Relaxed structures: In3Ga4Sb3As4

Biaxial strain was applied to In3Ga4Sb3As4 in the (10-10) plane. Positive strain is tensile. Indices refer to the conventional cell of the ordered crystal (R3m). The atoms and the rest of the lattice relaxed, so that the only stress is the imposed one.

In3Ga4Sb3As4 (R3m), -1% biaxial strain in the (10-10) plane, relaxed in r2SCAN (VASP):
{"group": "Cm", "cell": {"a": 7.471, "b": 4.241, "c": 24.428, "beta": 95.56}, "sites": [["As", "2a", 0.0306, 0, 0.093], ["As", "2a", 0.1102, 0.5, 0.8344], ["As", "2a", 0.2453, 0.5, 0.237], ["As", "2a", 0.3208, 0, 0.964], ["Ga", "2a", 0.0776, 0.5, 0.734], ["Ga", "2a", 0.1439, 0, 0.4263], ["Ga", "2a", 0.2872, 0, 0.8633], ["Ga", "2a", 0.4976, 0.5, 0.9924], ["In", "2a", 0.2108, 0.5, 0.1289], ["In", "2a", 0.362, 0.5, 0.5824], ["In", "2a", 0.4256, 0, 0.2735], ["Sb", "2a", 0.1773, 0, 0.5342], ["Sb", "2a", 0.3973, 0.5, 0.697], ["Sb", "2a", 0.4636, 0, 0.3896]]}

In3Ga4Sb3As4 (R3m), -1% biaxial strain in the (10-10) plane, relaxed in PBEsol (VASP):
{"group": "Cm", "cell": {"a": 7.447, "b": 4.226, "c": 24.347, "beta": 95.54}, "sites": [["As", "2a", 0.0304, 0, 0.093], ["As", "2a", 0.1106, 0.5, 0.8346], ["As", "2a", 0.2449, 0.5, 0.2371], ["As", "2a", 0.3207, 0, 0.9641], ["Ga", "2a", 0.0785, 0.5, 0.734], ["Ga", "2a", 0.1435, 0, 0.4263], ["Ga", "2a", 0.2875, 0, 0.863], ["Ga", "2a", 0.4975, 0.5, 0.992], ["In", "2a", 0.2106, 0.5, 0.129], ["In", "2a", 0.3618, 0.5, 0.5826], ["In", "2a", 0.4252, 0, 0.2736], ["Sb", "2a", 0.1773, 0, 0.5342], ["Sb", "2a", 0.3982, 0.5, 0.697], ["Sb", "2a", 0.4632, 0, 0.3895]]}

In3Ga4Sb3As4 (R3m), -2% biaxial strain in the (10-10) plane, relaxed in r2SCAN (VASP):
{"group": "Cm", "cell": {"a": 7.53, "b": 4.198, "c": 24.171, "beta": 95.34}, "sites": [["As", "2a", 0.0295, 0, 0.0932], ["As", "2a", 0.1094, 0.5, 0.8347], ["As", "2a", 0.2446, 0.5, 0.2373], ["As", "2a", 0.3195, 0, 0.9643], ["Ga", "2a", 0.0786, 0.5, 0.7338], ["Ga", "2a", 0.1458, 0, 0.426], ["Ga", "2a", 0.2868, 0, 0.8631], ["Ga", "2a", 0.4967, 0.5, 0.9921], ["In", "2a", 0.2113, 0.5, 0.1287], ["In", "2a", 0.3637, 0.5, 0.5822], ["In", "2a", 0.4264, 0, 0.2733], ["Sb", "2a", 0.1766, 0, 0.5343], ["Sb", "2a", 0.3969, 0.5, 0.6972], ["Sb", "2a", 0.4642, 0, 0.3897]]}

In3Ga4Sb3As4 (R3m), -2% biaxial strain in the (10-10) plane, relaxed in PBEsol (VASP):
{"group": "Cm", "cell": {"a": 7.513, "b": 4.184, "c": 24.092, "beta": 95.33}, "sites": [["As", "2a", 0.0301, 0, 0.0932], ["As", "2a", 0.109, 0.5, 0.8349], ["As", "2a", 0.2445, 0.5, 0.2374], ["As", "2a", 0.3195, 0, 0.9644], ["Ga", "2a", 0.0788, 0.5, 0.7338], ["Ga", "2a", 0.1462, 0, 0.426], ["Ga", "2a", 0.2866, 0, 0.8628], ["Ga", "2a", 0.497, 0.5, 0.9918], ["In", "2a", 0.2121, 0.5, 0.1287], ["In", "2a", 0.3631, 0.5, 0.5824], ["In", "2a", 0.4264, 0, 0.2734], ["Sb", "2a", 0.1755, 0, 0.5343], ["Sb", "2a", 0.3968, 0.5, 0.6972], ["Sb", "2a", 0.4644, 0, 0.3896]]}

In3Ga4Sb3As4 (R3m), -3% biaxial strain in the (10-10) plane, relaxed in r2SCAN (VASP):
{"group": "Cm", "cell": {"a": 7.585, "b": 4.155, "c": 23.914, "beta": 95.13}, "sites": [["As", "2a", 0.0291, 0, 0.0934], ["As", "2a", 0.1082, 0.5, 0.835], ["As", "2a", 0.2444, 0.5, 0.2375], ["As", "2a", 0.3184, 0, 0.9646], ["Ga", "2a", 0.0788, 0.5, 0.7337], ["Ga", "2a", 0.1471, 0, 0.4257], ["Ga", "2a", 0.2859, 0, 0.8628], ["Ga", "2a", 0.496, 0.5, 0.9918], ["In", "2a", 0.2123, 0.5, 0.1285], ["In", "2a", 0.3654, 0.5, 0.582], ["In", "2a", 0.4276, 0, 0.2731], ["Sb", "2a", 0.1766, 0, 0.5345], ["Sb", "2a", 0.396, 0.5, 0.6975], ["Sb", "2a", 0.4643, 0, 0.3898]]}

In3Ga4Sb3As4 (R3m), -3% biaxial strain in the (10-10) plane, relaxed in PBEsol (VASP):
{"group": "Cm", "cell": {"a": 7.572, "b": 4.141, "c": 23.834, "beta": 95.09}, "sites": [["As", "2a", 0.0294, 0, 0.0934], ["As", "2a", 0.1071, 0.5, 0.8354], ["As", "2a", 0.2445, 0.5, 0.2376], ["As", "2a", 0.3182, 0, 0.9647], ["Ga", "2a", 0.0781, 0.5, 0.7337], ["Ga", "2a", 0.1484, 0, 0.4256], ["Ga", "2a", 0.2853, 0, 0.8627], ["Ga", "2a", 0.4964, 0.5, 0.9915], ["In", "2a", 0.2129, 0.5, 0.1284], ["In", "2a", 0.3653, 0.5, 0.5823], ["In", "2a", 0.428, 0, 0.273], ["Sb", "2a", 0.1761, 0, 0.5344], ["Sb", "2a", 0.3949, 0.5, 0.6975], ["Sb", "2a", 0.4652, 0, 0.3897]]}

In3Ga4Sb3As4 (R3m), -3% biaxial strain in the (10-10) plane, other dimensions held, relaxed in r2SCAN (VASP):
{"group": "Cm", "cell": {"a": 7.42, "b": 4.155, "c": 23.95, "beta": 95.93}, "sites": [["As", "2a", 0.1806, 0.5, 0.0356], ["As", "2a", 0.2541, 0, 0.7629], ["As", "2a", 0.3924, 0, 0.1649], ["As", "2a", 0.4686, 0.5, 0.9071], ["Ga", "2a", 0.0028, 0, 0.0082], ["Ga", "2a", 0.2146, 0.5, 0.1371], ["Ga", "2a", 0.3535, 0.5, 0.5741], ["Ga", "2a", 0.4244, 0, 0.2658], ["In", "2a", 0.0715, 0.5, 0.7266], ["In", "2a", 0.1357, 0, 0.4174], ["In", "2a", 0.2861, 0, 0.8713], ["Sb", "2a", 0.0358, 0.5, 0.6105], ["Sb", "2a", 0.1066, 0, 0.3026], ["Sb", "2a", 0.3234, 0.5, 0.4659]]}

In3Ga4Sb3As4 (R3m), -3% biaxial strain in the (10-10) plane, other dimensions held, relaxed in PBEsol (VASP):
{"group": "Cm", "cell": {"a": 7.394, "b": 4.141, "c": 23.872, "beta": 95.93}, "sites": [["As", "2a", 0.0314, 0, 0.0929], ["As", "2a", 0.1078, 0.5, 0.8353], ["As", "2a", 0.2459, 0.5, 0.2372], ["As", "2a", 0.3198, 0, 0.9645], ["Ga", "2a", 0.0752, 0.5, 0.7342], ["Ga", "2a", 0.1459, 0, 0.4259], ["Ga", "2a", 0.2858, 0, 0.8628], ["Ga", "2a", 0.4977, 0.5, 0.9914], ["In", "2a", 0.2139, 0.5, 0.1286], ["In", "2a", 0.3646, 0.5, 0.5829], ["In", "2a", 0.4285, 0, 0.2734], ["Sb", "2a", 0.1769, 0, 0.5341], ["Sb", "2a", 0.3929, 0.5, 0.6974], ["Sb", "2a", 0.4636, 0, 0.3894]]}
